Relaxed structures: GeC

A uniaxial stress strained GeC along [100]. Positive strain is tensile. The atoms and the rest of the lattice relaxed, so that the only stress is the imposed one.

GeC (Pm), unstable to distortion according to a learned potential, relaxed in r2SCAN (VASP):
{"group": "Pm", "cell": {"a": 5.094, "b": 2.802, "c": 10.541, "beta": 91.38}, "sites": [["C", "1a", 0.0792, 0, 0.0167], ["C", "1a", 0.0848, 0, 0.1587], ["C", "1a", 0.3569, 0, 0.9591], ["C", "1a", 0.6346, 0, 0.6528], ["C", "1b", 0.1053, 0.5, 0.2248], ["C", "1b", 0.4988, 0.5, 0.9995], ["Ge", "1a", 0.313, 0, 0.7524], ["Ge", "1a", 0.5828, 0, 0.465], ["Ge", "1b", 0.0842, 0.5, 0.4185], ["Ge", "1b", 0.5313, 0.5, 0.1947], ["Ge", "1b", 0.864, 0.5, 0.714], ["Ge", "1b", 0.8652, 0.5, 0.9439]]}

GeC (Pm), unstable to distortion according to a learned potential, relaxed in PBE (Quantum ESPRESSO):
{"group": "Pm", "cell": {"a": 5.128, "b": 2.809, "c": 10.634, "beta": 91.38}, "sites": [["C", "1a", 0.0832, 0, 0.0177], ["C", "1a", 0.0846, 0, 0.1586], ["C", "1a", 0.3601, 0, 0.9631], ["C", "1a", 0.6319, 0, 0.6511], ["C", "1b", 0.1018, 0.5, 0.2236], ["C", "1b", 0.5003, 0.5, 0.0006], ["Ge", "1a", 0.3146, 0, 0.7533], ["Ge", "1a", 0.5787, 0, 0.4636], ["Ge", "1b", 0.0799, 0.5, 0.4176], ["Ge", "1b", 0.5355, 0.5, 0.197], ["Ge", "1b", 0.8626, 0.5, 0.7112], ["Ge", "1b", 0.8667, 0.5, 0.9426]]}

GeC (Pm), -1% uniaxial strain along [100], relaxed in r2SCAN (VASP):
{"group": "Pm", "cell": {"a": 5.042, "b": 2.808, "c": 10.547, "beta": 91.62}, "sites": [["C", "1a", 0.0789, 0, 0.0167], ["C", "1a", 0.0835, 0, 0.1585], ["C", "1a", 0.3582, 0, 0.96], ["C", "1a", 0.6341, 0, 0.6521], ["C", "1b", 0.1033, 0.5, 0.2247], ["C", "1b", 0.5008, 0.5, 0.0003], ["Ge", "1a", 0.3131, 0, 0.7527], ["Ge", "1a", 0.5799, 0, 0.4643], ["Ge", "1b", 0.0828, 0.5, 0.4181], ["Ge", "1b", 0.5345, 0.5, 0.1955], ["Ge", "1b", 0.8648, 0.5, 0.7137], ["Ge", "1b", 0.8661, 0.5, 0.9433]]}

GeC (Pm), -1% uniaxial strain along [100], relaxed in PBE (Quantum ESPRESSO):
{"group": "Pm", "cell": {"a": 5.077, "b": 2.815, "c": 10.645, "beta": 91.59}, "sites": [["C", "1a", 0.0826, 0, 0.0176], ["C", "1a", 0.083, 0, 0.1584], ["C", "1a", 0.3613, 0, 0.9642], ["C", "1a", 0.6316, 0, 0.6502], ["C", "1b", 0.0996, 0.5, 0.2233], ["C", "1b", 0.5021, 0.5, 0.0014], ["Ge", "1a", 0.3149, 0, 0.7537], ["Ge", "1a", 0.5767, 0, 0.4629], ["Ge", "1b", 0.0786, 0.5, 0.417], ["Ge", "1b", 0.5389, 0.5, 0.1978], ["Ge", "1b", 0.8634, 0.5, 0.7111], ["Ge", "1b", 0.8674, 0.5, 0.9422]]}

GeC (Pm), +1% uniaxial strain along [100], relaxed in r2SCAN (VASP):
{"group": "Pm", "cell": {"a": 5.144, "b": 2.796, "c": 10.535, "beta": 91.18}, "sites": [["C", "1a", 0.0798, 0, 0.0166], ["C", "1a", 0.086, 0, 0.1587], ["C", "1a", 0.3563, 0, 0.9584], ["C", "1a", 0.6353, 0, 0.6535], ["C", "1b", 0.1068, 0.5, 0.2248], ["C", "1b", 0.4975, 0.5, 0.9989], ["Ge", "1a", 0.3134, 0, 0.7521], ["Ge", "1a", 0.5838, 0, 0.4657], ["Ge", "1b", 0.0842, 0.5, 0.4187], ["Ge", "1b", 0.5287, 0.5, 0.194], ["Ge", "1b", 0.8633, 0.5, 0.7142], ["Ge", "1b", 0.8649, 0.5, 0.9443]]}

GeC (Pm), +1% uniaxial strain along [100], relaxed in PBE (Quantum ESPRESSO):
{"group": "Pm", "cell": {"a": 5.18, "b": 2.803, "c": 10.629, "beta": 91.14}, "sites": [["C", "1a", 0.0838, 0, 0.0177], ["C", "1a", 0.0859, 0, 0.1588], ["C", "1a", 0.3592, 0, 0.9624], ["C", "1a", 0.6324, 0, 0.6517], ["C", "1b", 0.1037, 0.5, 0.2237], ["C", "1b", 0.4986, 0.5, 0], ["Ge", "1a", 0.3147, 0, 0.753], ["Ge", "1a", 0.5806, 0, 0.4641], ["Ge", "1b", 0.0808, 0.5, 0.418], ["Ge", "1b", 0.5323, 0.5, 0.1963], ["Ge", "1b", 0.862, 0.5, 0.7112], ["Ge", "1b", 0.8661, 0.5, 0.943]]}

GeC (Pm), +2% uniaxial strain along [100], relaxed in r2SCAN (VASP):
{"group": "Pm", "cell": {"a": 5.195, "b": 2.791, "c": 10.528, "beta": 91.0}, "sites": [["C", "1a", 0.0808, 0, 0.0166], ["C", "1a", 0.0875, 0, 0.1588], ["C", "1a", 0.3558, 0, 0.9577], ["C", "1a", 0.6356, 0, 0.6541], ["C", "1b", 0.1085, 0.5, 0.2249], ["C", "1b", 0.4963, 0.5, 0.9984], ["Ge", "1a", 0.3137, 0, 0.7519], ["Ge", "1a", 0.5843, 0, 0.4662], ["Ge", "1b", 0.0844, 0.5, 0.4191], ["Ge", "1b", 0.5263, 0.5, 0.1934], ["Ge", "1b", 0.8622, 0.5, 0.7141], ["Ge", "1b", 0.8647, 0.5, 0.9447]]}

GeC (Pm), +2% uniaxial strain along [100], relaxed in PBE (Quantum ESPRESSO):
{"group": "Pm", "cell": {"a": 5.231, "b": 2.797, "c": 10.615, "beta": 90.89}, "sites": [["C", "1a", 0.0844, 0, 0.0178], ["C", "1a", 0.0871, 0, 0.159], ["C", "1a", 0.3582, 0, 0.9615], ["C", "1a", 0.6326, 0, 0.6524], ["C", "1b", 0.1055, 0.5, 0.2239], ["C", "1b", 0.4968, 0.5, 0.9993], ["Ge", "1a", 0.3149, 0, 0.7528], ["Ge", "1a", 0.5822, 0, 0.4645], ["Ge", "1b", 0.0821, 0.5, 0.4186], ["Ge", "1b", 0.5291, 0.5, 0.1958], ["Ge", "1b", 0.8616, 0.5, 0.711], ["Ge", "1b", 0.8655, 0.5, 0.9433]]}

GeC (Pm), +2% uniaxial strain along [100], other dimensions held, relaxed in r2SCAN (VASP):
{"group": "Pm", "cell": {"a": 5.195, "b": 2.802, "c": 10.541, "beta": 91.4}, "sites": [["C", "1a", 0.0812, 0, 0.0164], ["C", "1a", 0.0893, 0, 0.1585], ["C", "1a", 0.3558, 0, 0.9576], ["C", "1a", 0.6331, 0, 0.6545], ["C", "1b", 0.1107, 0.5, 0.2246], ["C", "1b", 0.4969, 0.5, 0.9984], ["Ge", "1a", 0.3112, 0, 0.7518], ["Ge", "1a", 0.5832, 0, 0.4663], ["Ge", "1b", 0.0871, 0.5, 0.4185], ["Ge", "1b", 0.5281, 0.5, 0.1934], ["Ge", "1b", 0.8586, 0.5, 0.715], ["Ge", "1b", 0.8649, 0.5, 0.9451]]}

GeC (Pm), +2% uniaxial strain along [100], other dimensions held, relaxed in PBE (Quantum ESPRESSO):
{"group": "Pm", "cell": {"a": 5.231, "b": 2.808, "c": 10.634, "beta": 91.37}, "sites": [["C", "1a", 0.0848, 0, 0.0174], ["C", "1a", 0.0892, 0, 0.1584], ["C", "1a", 0.3581, 0, 0.9613], ["C", "1a", 0.6305, 0, 0.6529], ["C", "1b", 0.1077, 0.5, 0.2234], ["C", "1b", 0.4973, 0.5, 0.9993], ["Ge", "1a", 0.3126, 0, 0.7527], ["Ge", "1a", 0.5812, 0, 0.4648], ["Ge", "1b", 0.0845, 0.5, 0.4176], ["Ge", "1b", 0.5309, 0.5, 0.1957], ["Ge", "1b", 0.8577, 0.5, 0.7124], ["Ge", "1b", 0.8655, 0.5, 0.9441]]}
